Relaxed structures: Cu2ZnSnSe4

In Cu2ZnSnSe4, one Sn atom in 4 was replaced by B, Y or Lu. All runs used one cell of 32 atoms, in which the atoms and the lattice relaxed.

B substituting for Sn in Cu2ZnSnSe4 (I-4), 1 in 4, relaxed in r2SCAN (our DFT code):
{"group": "I-4", "cell": {"a": 7.929, "c": 22.439}, "sites": [["B", "2d", 0, 0.5, 0.75], ["Cu", "4e", 0, 0, 0.2483], ["Cu", "4f", 0, 0.5, 0.0071], ["Cu", "8g", 0.2364, 0.7431, 0.8702], ["Se", "8g", 0.0024, 0.2553, 0.0709], ["Se", "8g", 0.004, 0.7232, 0.8026], ["Se", "8g", 0.0048, 0.7651, 0.3153], ["Se", "8g", 0.0059, 0.2699, 0.5633], ["Sn", "2a", 0, 0, 0], ["Sn", "2b", 0, 0, 0.5], ["Sn", "2c", 0, 0.5, 0.25], ["Zn", "8g", 0.2358, 0.2605, 0.8697]]}

B substituting for Sn in Cu2ZnSnSe4 (I-4), 1 in 4, relaxed in PBEsol (our DFT code):
{"group": "I-4", "cell": {"a": 7.86, "c": 22.343}, "sites": [["B", "2d", 0, 0.5, 0.75], ["Cu", "4e", 0, 0, 0.2483], ["Cu", "4f", 0, 0.5, 0.0075], ["Cu", "8g", 0.2361, 0.7426, 0.8702], ["Se", "8g", 0.004, 0.2576, 0.0716], ["Se", "8g", 0.0047, 0.7246, 0.8024], ["Se", "8g", 0.0059, 0.768, 0.3158], ["Se", "8g", 0.0069, 0.2732, 0.5635], ["Sn", "2a", 0, 0, 0], ["Sn", "2b", 0, 0, 0.5], ["Sn", "2c", 0, 0.5, 0.25], ["Zn", "8g", 0.2357, 0.2602, 0.8699]]}

B substituting for Sn in Cu2ZnSnSe4 (I-4), 1 in 4, relaxed in SOGGA (VASP):
{"group": "I-4", "cell": {"a": 7.832, "c": 22.287}, "sites": [["B", "2d", 0, 0.5, 0.75], ["Cu", "4e", 0, 0, 0.248], ["Cu", "4f", 0, 0.5, 0.0079], ["Cu", "8g", 0.2355, 0.7429, 0.8701], ["Se", "8g", 0.0037, 0.2574, 0.0717], ["Se", "8g", 0.0046, 0.7247, 0.8022], ["Se", "8g", 0.006, 0.7683, 0.3159], ["Se", "8g", 0.0073, 0.2736, 0.5634], ["Sn", "2a", 0, 0, 0], ["Sn", "2b", 0, 0, 0.5], ["Sn", "2c", 0, 0.5, 0.25], ["Zn", "8g", 0.2354, 0.2608, 0.8699]]}

Y substituting for Sn in Cu2ZnSnSe4 (I-4), 1 in 4, relaxed in r2SCAN (our DFT code):
{"group": "I-4", "cell": {"a": 8.048, "c": 23.05}, "sites": [["Cu", "4e", 0, 0, 0.2495], ["Cu", "4f", 0, 0.5, 0.5046], ["Cu", "8g", 0.2472, 0.2519, 0.1245], ["Se", "8g", 0.0019, 0.7725, 0.8192], ["Se", "8g", 0.0026, 0.2593, 0.5666], ["Se", "8g", 0.0039, 0.7632, 0.3149], ["Se", "8g", 0.0067, 0.2691, 0.0617], ["Sn", "2a", 0, 0, 0], ["Sn", "2b", 0, 0, 0.5], ["Sn", "2c", 0, 0.5, 0.25], ["Y", "2d", 0, 0.5, 0.75], ["Zn", "8g", 0.2414, 0.7502, 0.1242]]}

Y substituting for Sn in Cu2ZnSnSe4 (I-4), 1 in 4, relaxed in PBEsol (our DFT code):
{"group": "I-4", "cell": {"a": 7.986, "c": 22.895}, "sites": [["Cu", "4e", 0, 0, 0.2498], ["Cu", "4f", 0, 0.5, 0.5044], ["Cu", "8g", 0.2474, 0.2517, 0.1247], ["Se", "8g", 0.0027, 0.7741, 0.819], ["Se", "8g", 0.0037, 0.2622, 0.5671], ["Se", "8g", 0.0051, 0.766, 0.3153], ["Se", "8g", 0.0081, 0.2717, 0.0623], ["Sn", "2a", 0, 0, 0], ["Sn", "2b", 0, 0, 0.5], ["Sn", "2c", 0, 0.5, 0.25], ["Y", "2d", 0, 0.5, 0.75], ["Zn", "8g", 0.2415, 0.7498, 0.1243]]}

Y substituting for Sn in Cu2ZnSnSe4 (I-4), 1 in 4, relaxed in SOGGA (VASP):
{"group": "I-4", "cell": {"a": 7.957, "c": 22.837}, "sites": [["Cu", "4e", 0, 0, 0.2497], ["Cu", "4f", 0, 0.5, 0.505], ["Cu", "8g", 0.2468, 0.2523, 0.1246], ["Se", "8g", 0.0031, 0.7744, 0.8193], ["Se", "8g", 0.0036, 0.2618, 0.5673], ["Se", "8g", 0.0049, 0.7661, 0.3152], ["Se", "8g", 0.0082, 0.2723, 0.062], ["Sn", "2a", 0, 0, 0], ["Sn", "2b", 0, 0, 0.5], ["Sn", "2c", 0, 0.5, 0.25], ["Y", "2d", 0, 0.5, 0.75], ["Zn", "8g", 0.2409, 0.7496, 0.1242]]}

Y substituting for Sn in Cu2ZnSnSe4 (I-4), 1 in 4, relaxed in HSE06 (our DFT code):
{"group": "I-4", "cell": {"a": 8.111, "c": 23.068}, "sites": [["Cu", "4e", 0, 0, 0.2488], ["Cu", "4f", 0, 0.5, 0.5051], ["Cu", "8g", 0.246, 0.2516, 0.1243], ["Se", "8g", 0.0012, 0.7699, 0.8193], ["Se", "8g", 0.0015, 0.2548, 0.5661], ["Se", "8g", 0.0027, 0.759, 0.3143], ["Se", "8g", 0.005, 0.2655, 0.0608], ["Sn", "2a", 0, 0, 0], ["Sn", "2b", 0, 0, 0.5], ["Sn", "2c", 0, 0.5, 0.25], ["Y", "2d", 0, 0.5, 0.75], ["Zn", "8g", 0.241, 0.7504, 0.1243]]}

Lu substituting for Sn in Cu2ZnSnSe4 (I-4), 1 in 4, relaxed in r2SCAN (our DFT code):
{"group": "I-4", "cell": {"a": 8.04, "c": 22.988}, "sites": [["Cu", "4e", 0, 0, 0.2499], ["Cu", "4f", 0, 0.5, 0.5035], ["Cu", "8g", 0.2479, 0.2505, 0.1249], ["Lu", "2d", 0, 0.5, 0.75], ["Se", "8g", 0.002, 0.7685, 0.8174], ["Se", "8g", 0.0028, 0.2603, 0.5663], ["Se", "8g", 0.004, 0.7631, 0.3151], ["Se", "8g", 0.0062, 0.2678, 0.0625], ["Sn", "2a", 0, 0, 0], ["Sn", "2b", 0, 0, 0.5], ["Sn", "2c", 0, 0.5, 0.25], ["Zn", "8g", 0.243, 0.7516, 0.1248]]}

Lu substituting for Sn in Cu2ZnSnSe4 (I-4), 1 in 4, relaxed in PBEsol (our DFT code):
{"group": "I-4", "cell": {"a": 7.979, "c": 22.837}, "sites": [["Cu", "4e", 0, 0, 0.2501], ["Cu", "4f", 0, 0.5, 0.5034], ["Cu", "8g", 0.248, 0.2504, 0.125], ["Lu", "2d", 0, 0.5, 0.75], ["Se", "8g", 0.0029, 0.7703, 0.8173], ["Se", "8g", 0.004, 0.2631, 0.5668], ["Se", "8g", 0.0052, 0.766, 0.3155], ["Se", "8g", 0.0076, 0.2704, 0.063], ["Sn", "2a", 0, 0, 0], ["Sn", "2b", 0, 0, 0.5], ["Sn", "2c", 0, 0.5, 0.25], ["Zn", "8g", 0.243, 0.7511, 0.1248]]}

Lu substituting for Sn in Cu2ZnSnSe4 (I-4), 1 in 4, relaxed in SOGGA (VASP):
{"group": "I-4", "cell": {"a": 7.952, "c": 22.777}, "sites": [["Cu", "4e", 0, 0, 0.2501], ["Cu", "4f", 0, 0.5, 0.504], ["Cu", "8g", 0.2474, 0.2508, 0.1249], ["Lu", "2d", 0, 0.5, 0.75], ["Se", "8g", 0.0031, 0.771, 0.8176], ["Se", "8g", 0.0039, 0.2627, 0.567], ["Se", "8g", 0.0052, 0.766, 0.3154], ["Se", "8g", 0.0077, 0.271, 0.0628], ["Sn", "2a", 0, 0, 0], ["Sn", "2b", 0, 0, 0.5], ["Sn", "2c", 0, 0.5, 0.25], ["Zn", "8g", 0.2424, 0.7507, 0.1247]]}

Lu substituting for Sn in Cu2ZnSnSe4 (I-4), 1 in 4, relaxed in HSE06 (our DFT code):
{"group": "I-4", "cell": {"a": 8.108, "c": 23.004}, "sites": [["Cu", "4e", 0, 0, 0.2491], ["Cu", "4f", 0, 0.5, 0.5043], ["Cu", "8g", 0.2465, 0.2506, 0.1246], ["Lu", "2d", 0, 0.5, 0.75], ["Se", "8g", 0.0014, 0.7669, 0.8179], ["Se", "8g", 0.0017, 0.2556, 0.5659], ["Se", "8g", 0.0029, 0.7589, 0.3144], ["Se", "8g", 0.0046, 0.2645, 0.0614], ["Sn", "2a", 0, 0, 0], ["Sn", "2b", 0, 0, 0.5], ["Sn", "2c", 0, 0.5, 0.25], ["Zn", "8g", 0.2424, 0.7514, 0.1248]]}
